Relaxed structures: Y2CoPtB

Biaxial strain was applied to Y2CoPtB in the (110) plane. Positive strain is tensile. Indices refer to the conventional cell of the ordered crystal (P4/mmm). The atoms and the rest of the lattice relaxed, so that the only stress is the imposed one.

Y2CoPtB (P4/mmm), relaxed in BLYP (VASP):
{"group": "P4/mmm", "cell": {"a": 5.109, "c": 3.718}, "sites": [["B", "1b", 0, 0, 0.5], ["Co", "1a", 0, 0, 0], ["Pt", "1c", 0.5, 0.5, 0], ["Y", "2e", 0, 0.5, 0.5]]}

Y2CoPtB (P4/mmm), relaxed in MS-PBEl (VASP):
{"group": "P4/mmm", "cell": {"a": 5.022, "c": 3.668}, "sites": [["B", "1b", 0, 0, 0.5], ["Co", "1a", 0, 0, 0], ["Pt", "1c", 0.5, 0.5, 0], ["Y", "2e", 0, 0.5, 0.5]]}

Y2CoPtB (P4/mmm), relaxed in HSE06 (our DFT code):
{"group": "P4/mmm", "cell": {"a": 5.025, "c": 3.632}, "sites": [["B", "1b", 0, 0, 0.5], ["Co", "1a", 0, 0, 0], ["Pt", "1c", 0.5, 0.5, 0], ["Y", "2e", 0, 0.5, 0.5]]}

Y2CoPtB (P4/mmm), -1.5% biaxial strain in the (110) plane, relaxed in r2SCAN (our DFT code):
{"group": "Cmmm", "cell": {"a": 6.995, "b": 7.2, "c": 3.596}, "sites": [["B", "2d", 0, 0, 0.5], ["Co", "2a", 0, 0, 0], ["Pt", "2b", 0, 0.5, 0], ["Y", "4f", 0.25, 0.25, 0.5]]}

Y2CoPtB (P4/mmm), -1.5% biaxial strain in the (110) plane, relaxed in PBEsol (our DFT code):
{"group": "Cmmm", "cell": {"a": 6.913, "b": 7.119, "c": 3.584}, "sites": [["B", "2d", 0, 0, 0.5], ["Co", "2a", 0, 0, 0], ["Pt", "2b", 0, 0.5, 0], ["Y", "4f", 0.25, 0.25, 0.5]]}

Y2CoPtB (P4/mmm), -1.5% biaxial strain in the (110) plane, relaxed in HSE06 (our DFT code):
{"group": "Cmmm", "cell": {"a": 7.0, "b": 7.194, "c": 3.578}, "sites": [["B", "2d", 0, 0, 0.5], ["Co", "2a", 0, 0, 0], ["Pt", "2b", 0, 0.5, 0], ["Y", "4f", 0.25, 0.25, 0.5]]}

Y2CoPtB (P4/mmm), +1.5% biaxial strain in the (110) plane, relaxed in r2SCAN (our DFT code):
{"group": "Cmmm", "cell": {"a": 7.006, "b": 7.209, "c": 3.706}, "sites": [["B", "2d", 0, 0, 0.5], ["Co", "2a", 0, 0, 0], ["Pt", "2b", 0, 0.5, 0], ["Y", "4f", 0.25, 0.25, 0.5]]}

Y2CoPtB (P4/mmm), +1.5% biaxial strain in the (110) plane, relaxed in PBEsol (our DFT code):
{"group": "Cmmm", "cell": {"a": 6.918, "b": 7.123, "c": 3.693}, "sites": [["B", "2d", 0, 0, 0.5], ["Co", "2a", 0, 0, 0], ["Pt", "2b", 0, 0.5, 0], ["Y", "4f", 0.25, 0.25, 0.5]]}

Y2CoPtB (P4/mmm), +1.5% biaxial strain in the (110) plane, relaxed in HSE06 (our DFT code):
{"group": "Cmmm", "cell": {"a": 7.028, "b": 7.214, "c": 3.687}, "sites": [["B", "2d", 0, 0, 0.5], ["Co", "2a", 0, 0, 0], ["Pt", "2b", 0, 0.5, 0], ["Y", "4f", 0.25, 0.25, 0.5]]}

Y2CoPtB (P4/mmm), +3% biaxial strain in the (110) plane, relaxed in r2SCAN (our DFT code):
{"group": "Cmmm", "cell": {"a": 6.916, "b": 7.315, "c": 3.76}, "sites": [["B", "2d", 0, 0, 0.5], ["Co", "2a", 0, 0, 0], ["Pt", "2b", 0, 0.5, 0], ["Y", "4f", 0.25, 0.25, 0.5]]}

Y2CoPtB (P4/mmm), +3% biaxial strain in the (110) plane, relaxed in PBEsol (our DFT code):
{"group": "Cmmm", "cell": {"a": 6.824, "b": 7.228, "c": 3.747}, "sites": [["B", "2d", 0, 0, 0.5], ["Co", "2a", 0, 0, 0], ["Pt", "2b", 0, 0.5, 0], ["Y", "4f", 0.25, 0.25, 0.5]]}

Y2CoPtB (P4/mmm), +3% biaxial strain in the (110) plane, relaxed in BLYP (VASP):
{"group": "Cmmm", "cell": {"a": 7.057, "b": 7.442, "c": 3.829}, "sites": [["B", "2d", 0, 0, 0.5], ["Co", "2a", 0, 0, 0], ["Pt", "2b", 0, 0.5, 0], ["Y", "4f", 0.25, 0.25, 0.5]]}

Y2CoPtB (P4/mmm), +3% biaxial strain in the (110) plane, relaxed in MS-PBEl (VASP):
{"group": "Cmmm", "cell": {"a": 6.914, "b": 7.315, "c": 3.778}, "sites": [["B", "2d", 0, 0, 0.5], ["Co", "2a", 0, 0, 0], ["Pt", "2b", 0, 0.5, 0], ["Y", "4f", 0.25, 0.25, 0.5]]}

Y2CoPtB (P4/mmm), +3% biaxial strain in the (110) plane, relaxed in HSE06 (our DFT code):
{"group": "Cmmm", "cell": {"a": 6.947, "b": 7.32, "c": 3.741}, "sites": [["B", "2d", 0, 0, 0.5], ["Co", "2a", 0, 0, 0], ["Pt", "2b", 0, 0.5, 0], ["Y", "4f", 0.25, 0.25, 0.5]]}

Y2CoPtB (P4/mmm), +3% biaxial strain in the (110) plane, other dimensions held, relaxed in r2SCAN (our DFT code):
{"group": "Cmmm", "cell": {"a": 7.102, "b": 7.315, "c": 3.76}, "sites": [["B", "2d", 0, 0, 0.5], ["Co", "2a", 0, 0, 0], ["Pt", "2b", 0, 0.5, 0], ["Y", "4f", 0.25, 0.25, 0.5]]}

Y2CoPtB (P4/mmm), +3% biaxial strain in the (110) plane, other dimensions held, relaxed in PBEsol (our DFT code):
{"group": "Cmmm", "cell": {"a": 7.018, "b": 7.228, "c": 3.747}, "sites": [["B", "2d", 0, 0, 0.5], ["Co", "2a", 0, 0, 0], ["Pt", "2b", 0, 0.5, 0], ["Y", "4f", 0.25, 0.25, 0.5]]}

Y2CoPtB (P4/mmm), +3% biaxial strain in the (110) plane, other dimensions held, relaxed in HSE06 (our DFT code):
{"group": "Cmmm", "cell": {"a": 7.107, "b": 7.32, "c": 3.741}, "sites": [["B", "2d", 0, 0, 0.5], ["Co", "2a", 0, 0, 0], ["Pt", "2b", 0, 0.5, 0], ["Y", "4f", 0.25, 0.25, 0.5]]}
